Crystal record: La4NbSe2S (Fmmm)

La4NbSe2S was built from La4SbSe3 (Pmmm) by replacing 33.3% of the Se by S in an ordered pattern, then replacing Sb by Nb.

Method
Structure relaxed by r2SCAN in the program VASP. Also run on that structure: vdW-DF2 (VASP). Relaxed separately: PBEsol (VASP) and the machine-learned potential SevenNet-l3i5.

Computing times, on virtual CPUs of a shared Intel Xeon server
Method | k-points | One run
r2SCAN (VASP) | 5×5×5 | not given
PBEsol (VASP) | 5×5×5 | not given
vdW-DF2 (VASP) | 5×5×5 | not given
SevenNet-l3i5 | n/a | under 1 s on 1 CPU
PBEsol+DMFT (w2dynamics) | 6×6×6 | 14 min on 16 CPUs
One run is the wall time to compute the 16-atom cell from scratch, at fixed geometry with those k-points, plus any analysis of its bands, orbitals and charges, which differs between methods. DMFT's k-points and times are for primitive cells, which can have fewer atoms, and one run covers its bands and all the iterations of its loop.

A machine-learned potential finds that this structure, once disturbed, distorts and gains at least 43 meV per atom. The formation energy's elemental references include the S8 molecule. vdW-DF2 is the second nonlocal van der Waals functional, made for molecules. The density of states is a broadened average over interpolated bands, and can be 20% or more from the value at the Fermi level itself.

Structure
data_La4NbSe2S
_symmetry_space_group_name_H-M 'Fmmm'
_symmetry_Int_Tables_number 69
_cell_length_a 8.217
_cell_length_b 12.027
_cell_length_c 18.302
_cell_angle_alpha 90
_cell_angle_beta 90
_cell_angle_gamma 90
loop_
_atom_site_label
_atom_site_fract_x
_atom_site_fract_y
_atom_site_fract_z
Se1 0.25 0.25 0.25
S1 0 0 0.3656
Se2 0 0 0.1302
Nb1 0.25 0.25 0
La1 0.2548 0 0
La2 0.25 0 0.25
La3 0 0.2548 0.1219

Stability
At 0 K, SevenNet-l3i5 finds it unstable, with imaginary vibration at the zone centre (down to 68i cm⁻¹).

Properties
Method | Formation energy (eV/atom) | Volume per atom (Å³) | Bulk modulus (GPa) | Density of states within 0.4 eV of E_F (states/eV per atom)
r2SCAN | −1.377 | 28.26 | n/a | 0.89
PBEsol | −1.191 | 26.84 | n/a | 0.94
SevenNet-l3i5 | −1.173 | 27.62 | 49 | n/a
vdW-DF2 | n/a | n/a | n/a | 0.99

It has no band gap in r2SCAN, and the states at the Fermi level are mainly Nb d and La d. Dynamical mean-field theory (PBEsol+DMFT in w2dynamics; U = 3 eV and J = 0.48 eV on Nb d; a static U of 3 eV on S p and 3 eV on Se p; no 4f states) describes the paramagnet at 600 K. Such results depend on U and J, and some true Mott insulators stay metals. The paramagnet is a bad metal, in which d electrons of Nb scatter too strongly to form quasiparticles, so it has no mass enhancement. It has unscreened d moments of up to 1.2 μB.